Monoclinic TiTa2NiSi4 from first principles

This crystal was built from TiW2NiSi4 (Pm; itself made from TiSi by substitution) by replacing W by Ta.

The geometry is from PBEsol (420 eV cutoff) under symmetry constraints. Values from the hybrid HSE06, the machine-learned potential SevenNet-l3i5 and r2SCAN follow a separate relaxation.

Computing times, on virtual CPUs of a shared AMD EPYC server
Method | k-points | One run
PBEsol | 8×10×7 | 85 s on 1 CPU
r2SCAN | 8×10×7 | 82 s on 1 CPU
HSE06 | 7×8×6 | 83 s on 4 CPUs
SevenNet-l3i5 | n/a | under 1 s on 1 CPU
PBEsol+DMFT (w2dynamics) | 10×8×6 | not given
One run is the wall time to compute the 8-atom cell from scratch, at fixed geometry with those k-points, plus any analysis of its bands, orbitals and charges, which differs between methods. DMFT's k-points and times are for primitive cells, which can have fewer atoms, and one run covers its bands and all the iterations of its loop.

The cell's proportions changed by 26% as it relaxed. The properties listed below are for a state with no moment on Ni. HSE06 tends to make a metal's bands too wide and its moments too large, so a GGA is often nearer to measurement. The density of states is a broadened average over interpolated bands, and can be 20% or more from the value at the Fermi level itself.

The crystal is monoclinic (Pm). Its primitive cell in fractional coordinates:
a, b, c = 4.897, 3.697, 6.447 Å; α, β, γ = 90°, 79.4°, 90°
Si 0.9179 0.5 0.5375
Si 0.2236 0 0.4545
Si 0.2852 0 0.9941
Si 0.566 0.5 0.083
Ti 0.3913 0.5 0.7001
Ni 0.043 0.5 0.0809
Ta 0.7338 0 0.3246
Ta 0.8391 0 0.8252

Formation energy (eV/atom): PBEsol gives −0.482, HSE06 gives −0.457, SevenNet-l3i5 gives −0.439, r2SCAN gives −0.414
Volume per atom (Å³): PBEsol gives 14.34, HSE06 gives 14.50, SevenNet-l3i5 gives 14.81, r2SCAN gives 14.55
Density of states at E_F (states/eV per atom): PBEsol gives 0.37, HSE06 gives 0.22, r2SCAN gives 0.33

It has no band gap in PBEsol, and the states at the Fermi level are mainly Ta d and Ti d. It has none in HSE06 either. Dynamical mean-field theory (PBEsol+DMFT in w2dynamics; U = 8.5 eV and J = 0.93 eV on Ni d; U = 3.7 eV and J = 0.57 eV on Ti d) describes the paramagnet at 600 K. Such results depend on U and J. The paramagnet is a Fermi liquid. It has a mass enhancement of 1.1 and no large unscreened d moment.